Relaxed structures: MgAg

In MgAg, every Mg atom was replaced by Li, Mn or Cd. Each began in the structure of MgAg, and the atoms and the lattice relaxed within its symmetry.

MgAg (Pm-3m), relaxed in PBE (CP2K):
{"group": "Pm-3m", "cell": {"a": 3.344}, "sites": [["Ag", "1a", 0, 0, 0], ["Mg", "1b", 0.5, 0.5, 0.5]]}

LiAg (Pm-3m), relaxed in r2SCAN+rVV10 (VASP):
{"group": "Pm-3m", "cell": {"a": 3.127}, "sites": [["Ag", "1a", 0, 0, 0], ["Li", "1b", 0.5, 0.5, 0.5]]}

MnAg (Pm-3m), spin-polarized, not the ground state, relaxed in LDA (VASP):
{"group": "Pm-3m", "cell": {"a": 3.103}, "sites": [["Ag", "1a", 0, 0, 0], ["Mn", "1b", 0.5, 0.5, 0.5]]}

MnAg (Pm-3m), spin-polarized, not the ground state, relaxed in r2SCAN+rVV10 (VASP):
{"group": "Pm-3m", "cell": {"a": 3.201}, "sites": [["Ag", "1a", 0, 0, 0], ["Mn", "1b", 0.5, 0.5, 0.5]]}

MnAg (Pm-3m), spin-polarized, not the ground state, relaxed in PBE (CP2K):
{"group": "Pm-3m", "cell": {"a": 3.24}, "sites": [["Ag", "1a", 0, 0, 0], ["Mn", "1b", 0.5, 0.5, 0.5]]}

CdAg (Pm-3m), relaxed in r2SCAN+rVV10 (VASP):
{"group": "Pm-3m", "cell": {"a": 3.327}, "sites": [["Ag", "1a", 0, 0, 0], ["Cd", "1b", 0.5, 0.5, 0.5]]}

CdAg (Pm-3m), held on the lattice of MgAg, relaxed in LDA (VASP):
{"group": "Pm-3m", "cell": {"a": 3.239}, "sites": [["Ag", "1a", 0, 0, 0], ["Cd", "1b", 0.5, 0.5, 0.5]]}

CdAg (Pm-3m), held on the lattice of MgAg, relaxed in r2SCAN+rVV10 (VASP):
{"group": "Pm-3m", "cell": {"a": 3.287}, "sites": [["Ag", "1a", 0, 0, 0], ["Cd", "1b", 0.5, 0.5, 0.5]]}
